Relaxed structures: ZrRuNiSi2

One point defect at a time was put into ZrRuNiSi2: Si vacancy; Ni vacancy; Ru vacancy. The perfect cell has 25 atoms. Its lattice was held, and the atoms relaxed.

A neutral Si vacancy in ZrRuNiSi2 (I-4m2), 25-atom cell, relaxed in PBE:
24
Lattice="1.9187 -5.756 -4.9904 -1.9187 5.756 -4.9904 5.756 1.9187 4.9904" pbc="T T T"
Ru 0 1.919 -7.482
Ni 1.87 -0.011 -7.448
Zr 1.864 -1.963 -5.027
Zr 1.871 2.009 -4.902
Si 3.837 0 -4.159
Si 3.885 -3.881 -3.798
Si 0.054 3.87 -3.757
Si 3.79 3.881 -3.798
Ni 3.833 -1.938 -2.562
Ru 2.004 0.023 -2.609
Ru 5.671 -0.023 -2.609
Ni 3.842 1.938 -2.562
Ni 0 1.919 -2.484
Ru 1.939 4.098 -2.266
Si 5.722 -1.963 -1.215
Si 1.949 -1.886 -1.17
Si 5.726 1.886 -1.17
Si 1.953 1.963 -1.215
Zr 0.055 0.044 -0.036
Zr 3.837 0 -0.035
Zr 3.885 3.747 0.088
Si 5.702 1.886 1.233
Ni 5.805 0.011 2.533
Ru 3.817 1.658 2.725

A neutral Ni vacancy in ZrRuNiSi2 (I-4m2), 25-atom cell, relaxed in PBE:
{"group": "I-4", "cell": {"a": 8.581, "c": 9.981}, "sites": [["Ni", "8g", 0.1048, 0.2009, 0.2532], ["Ru", "2c", 0, 0.5, 0.25], ["Ru", "8g", 0.1022, 0.1929, 0.7465], ["Si", "4e", 0, 0, 0.1174], ["Si", "8g", 0.0916, 0.6783, 0.6306], ["Si", "8g", 0.0981, 0.6968, 0.3887], ["Zr", "2b", 0, 0, 0.5], ["Zr", "8g", 0.1014, 0.7027, 0.0005]]}

A neutral Ru vacancy in ZrRuNiSi2 (I-4m2), 25-atom cell, relaxed in PBE:
{"group": "I-4", "cell": {"a": 8.581, "c": 9.981}, "sites": [["Ni", "2a", 0, 0, 0], ["Ni", "8g", 0.0998, 0.6977, 0.4998], ["Ru", "8g", 0.1058, 0.7008, 0.9992], ["Si", "4f", 0, 0.5, 0.1306], ["Si", "8g", 0.0909, 0.1813, 0.6208], ["Si", "8g", 0.0973, 0.2008, 0.8641], ["Zr", "2d", 0, 0.5, 0.75], ["Zr", "8g", 0.1023, 0.2014, 0.2488]]}
